Relaxed structures: Sn2Ge2SeTe3

In Sn2Ge2SeTe3, one Ge atom in 8 (next to 3 Se and 3 Te) was replaced by Li, Au or Bi. All runs used one cell of 32 atoms, in which the atoms and the lattice relaxed.

Sn2Ge2SeTe3 (R3m), relaxed in PBEsol (our DFT code):
{"group": "R3m", "cell": {"a": 4.238, "c": 42.463}, "sites": [["Ge", "3a", 0, 0, 0.4985], ["Ge", "3a", 0, 0, 0.7515], ["Se", "3a", 0, 0, 0.8728], ["Sn", "3a", 0, 0, 0.2406], ["Sn", "3a", 0, 0, 0.9989], ["Te", "3a", 0, 0, 0.1301], ["Te", "3a", 0, 0, 0.3832], ["Te", "3a", 0, 0, 0.6245]]}

Sn2Ge2SeTe3 (R3m), relaxed in rev-vdW-DF2 (CP2K):
{"group": "R3m", "cell": {"a": 4.328, "c": 44.717}, "sites": [["Ge", "3a", 0, 0, 0.4972], ["Ge", "3a", 0, 0, 0.7498], ["Se", "3a", 0, 0, 0.8744], ["Sn", "3a", 0, 0, 0.2399], ["Sn", "3a", 0, 0, 0.9976], ["Te", "3a", 0, 0, 0.1312], ["Te", "3a", 0, 0, 0.3837], ["Te", "3a", 0, 0, 0.6261]]}

Li substituting for Ge (next to 3 Se and 3 Te) in Sn2Ge2SeTe3 (R3m), 1 in 8, relaxed in PBEsol (our DFT code):
{"group": "R3m", "cell": {"a": 8.429, "c": 42.267}, "sites": [["Ge", "3a", 0, 0, 0.7424], ["Ge", "9b", 0.1678, 0.3356, 0.0822], ["Ge", "9b", 0.1687, 0.3373, 0.3357], ["Li", "3a", 0, 0, 0.9958], ["Se", "3a", 0, 0, 0.6283], ["Se", "9b", 0.001, 0.5005, 0.6285], ["Sn", "3a", 0, 0, 0.2581], ["Sn", "3a", 0, 0, 0.498], ["Sn", "9b", 0.1669, 0.3337, 0.8342], ["Sn", "9b", 0.1675, 0.335, 0.5928], ["Te", "3a", 0, 0, 0.1179], ["Te", "3a", 0, 0, 0.3711], ["Te", "3a", 0, 0, 0.8762], ["Te", "9b", 0.1677, 0.3354, 0.704], ["Te", "9b", 0.1682, 0.3363, 0.2091], ["Te", "9b", 0.1683, 0.3366, 0.4509]]}

Li substituting for Ge (next to 3 Se and 3 Te) in Sn2Ge2SeTe3 (R3m), 1 in 8, relaxed in r2SCAN (our DFT code):
{"group": "R3m", "cell": {"a": 8.503, "c": 44.207}, "sites": [["Ge", "3a", 0, 0, 0.7447], ["Ge", "9b", 0.1687, 0.3374, 0.0845], ["Ge", "9b", 0.171, 0.342, 0.3388], ["Li", "3a", 0, 0, 0.9984], ["Se", "3a", 0, 0, 0.6255], ["Se", "9b", 0.0085, 0.5042, 0.6253], ["Sn", "3a", 0, 0, 0.2604], ["Sn", "3a", 0, 0, 0.5005], ["Sn", "9b", 0.1667, 0.3333, 0.835], ["Sn", "9b", 0.167, 0.334, 0.593], ["Te", "3a", 0, 0, 0.1169], ["Te", "3a", 0, 0, 0.3701], ["Te", "3a", 0, 0, 0.8736], ["Te", "9b", 0.0005, 0.5002, 0.8733], ["Te", "9b", 0.0014, 0.5007, 0.3702], ["Te", "9b", 0.1675, 0.3351, 0.4499]]}

Li substituting for Ge (next to 3 Se and 3 Te) in Sn2Ge2SeTe3 (R3m), 1 in 8, relaxed in rev-vdW-DF2 (CP2K):
{"group": "R3m", "cell": {"a": 8.624, "c": 44.266}, "sites": [["Ge", "3a", 0, 0, 0.2562], ["Ge", "9b", 0.0035, 0.5018, 0.2493], ["Ge", "9b", 0.0074, 0.5037, 0.9958], ["Li", "3a", 0, 0, 0.0009], ["Se", "3a", 0, 0, 0.3738], ["Se", "9b", 0.1704, 0.3408, 0.7066], ["Sn", "3a", 0, 0, 0.4999], ["Sn", "3a", 0, 0, 0.7394], ["Sn", "9b", 0.0011, 0.5006, 0.7401], ["Sn", "9b", 0.1668, 0.3335, 0.8316], ["Te", "3a", 0, 0, 0.1259], ["Te", "3a", 0, 0, 0.6304], ["Te", "3a", 0, 0, 0.8828], ["Te", "9b", 0.003, 0.5015, 0.8833], ["Te", "9b", 0.0032, 0.5016, 0.6307], ["Te", "9b", 0.1667, 0.3335, 0.4595]]}

Au substituting for Ge (next to 3 Se and 3 Te) in Sn2Ge2SeTe3 (R3m), 1 in 8, relaxed in PBEsol (our DFT code):
{"group": "R3m", "cell": {"a": 8.441, "c": 42.091}, "sites": [["Au", "3a", 0, 0, 0.0046], ["Ge", "3a", 0, 0, 0.7444], ["Ge", "9b", 0.1682, 0.3364, 0.0814], ["Ge", "9b", 0.1683, 0.3366, 0.3347], ["Se", "3a", 0, 0, 0.6275], ["Se", "9b", 0.0034, 0.5017, 0.6284], ["Sn", "3a", 0, 0, 0.2593], ["Sn", "3a", 0, 0, 0.499], ["Sn", "9b", 0.1677, 0.3354, 0.8337], ["Sn", "9b", 0.1682, 0.3364, 0.5924], ["Te", "3a", 0, 0, 0.1172], ["Te", "3a", 0, 0, 0.3703], ["Te", "3a", 0, 0, 0.8755], ["Te", "9b", 0.0024, 0.5012, 0.3704], ["Te", "9b", 0.167, 0.334, 0.4506], ["Te", "9b", 0.1673, 0.3345, 0.2091]]}

Au substituting for Ge (next to 3 Se and 3 Te) in Sn2Ge2SeTe3 (R3m), 1 in 8, relaxed in rev-vdW-DF2 (CP2K):
{"group": "R3m", "cell": {"a": 8.64, "c": 44.189}, "sites": [["Au", "3a", 0, 0, 0.9938], ["Ge", "3a", 0, 0, 0.2543], ["Ge", "9b", 0.0038, 0.5019, 0.2501], ["Ge", "9b", 0.0051, 0.5025, 0.9969], ["Se", "3a", 0, 0, 0.3744], ["Se", "9b", 0.1703, 0.3406, 0.7065], ["Sn", "3a", 0, 0, 0.4993], ["Sn", "3a", 0, 0, 0.7391], ["Sn", "9b", 0.0019, 0.5009, 0.4984], ["Sn", "9b", 0.003, 0.5015, 0.7401], ["Te", "3a", 0, 0, 0.1264], ["Te", "3a", 0, 0, 0.631], ["Te", "3a", 0, 0, 0.8836], ["Te", "9b", 0.0008, 0.5004, 0.8836], ["Te", "9b", 0.1669, 0.3339, 0.4595], ["Te", "9b", 0.1682, 0.3363, 0.9643]]}

Bi substituting for Ge (next to 3 Se and 3 Te) in Sn2Ge2SeTe3 (R3m), 1 in 8, relaxed in PBEsol (our DFT code):
{"group": "R3m", "cell": {"a": 8.538, "c": 42.419}, "sites": [["Bi", "3a", 0, 0, 0.0006], ["Ge", "3a", 0, 0, 0.751], ["Ge", "9b", 0, 0.5, 0.7491], ["Ge", "9b", 0.0027, 0.5013, 0.0012], ["Se", "3a", 0, 0, 0.6272], ["Se", "9b", 0.1701, 0.3402, 0.9594], ["Sn", "3a", 0, 0, 0.2566], ["Sn", "3a", 0, 0, 0.5003], ["Sn", "9b", 0.0013, 0.5007, 0.5012], ["Sn", "9b", 0.0046, 0.5023, 0.2587], ["Te", "3a", 0, 0, 0.1169], ["Te", "3a", 0, 0, 0.3701], ["Te", "3a", 0, 0, 0.8754], ["Te", "9b", 0.0032, 0.5016, 0.1176], ["Te", "9b", 0.0161, 0.508, 0.3716], ["Te", "9b", 0.1673, 0.3345, 0.2086]]}

Bi substituting for Ge (next to 3 Se and 3 Te) in Sn2Ge2SeTe3 (R3m), 1 in 8, relaxed in r2SCAN (our DFT code):
{"group": "R3m", "cell": {"a": 8.571, "c": 45.041}, "sites": [["Bi", "3a", 0, 0, 0.5009], ["Ge", "3a", 0, 0, 0.2521], ["Ge", "9b", 0.1667, 0.3334, 0.8371], ["Ge", "9b", 0.1672, 0.3344, 0.585], ["Se", "3a", 0, 0, 0.1243], ["Se", "9b", 0.0004, 0.5002, 0.1235], ["Sn", "3a", 0, 0, 0.0027], ["Sn", "3a", 0, 0, 0.7586], ["Sn", "9b", 0.001, 0.5005, 0.0031], ["Sn", "9b", 0.0047, 0.5023, 0.7592], ["Te", "3a", 0, 0, 0.3735], ["Te", "3a", 0, 0, 0.616], ["Te", "3a", 0, 0, 0.8688], ["Te", "9b", 0.0007, 0.5003, 0.3735], ["Te", "9b", 0.002, 0.501, 0.6164], ["Te", "9b", 0.0146, 0.5073, 0.87]]}

Bi substituting for Ge (next to 3 Se and 3 Te) in Sn2Ge2SeTe3 (R3m), 1 in 8, relaxed in rev-vdW-DF2 (CP2K):
{"group": "R3m", "cell": {"a": 8.713, "c": 44.83}, "sites": [["Bi", "3a", 0, 0, 0.9986], ["Ge", "3a", 0, 0, 0.2472], ["Ge", "9b", 0.0002, 0.5001, 0.2491], ["Ge", "9b", 0.1678, 0.3357, 0.3311], ["Se", "3a", 0, 0, 0.3747], ["Se", "9b", 0.0026, 0.5013, 0.3755], ["Sn", "3a", 0, 0, 0.4975], ["Sn", "3a", 0, 0, 0.7417], ["Sn", "9b", 0.1672, 0.3344, 0.8307], ["Sn", "9b", 0.1688, 0.3377, 0.074], ["Te", "3a", 0, 0, 0.1262], ["Te", "3a", 0, 0, 0.6313], ["Te", "3a", 0, 0, 0.8836], ["Te", "9b", 0.1669, 0.3338, 0.4595], ["Te", "9b", 0.1681, 0.3363, 0.2163], ["Te", "9b", 0.1739, 0.3478, 0.9635]]}
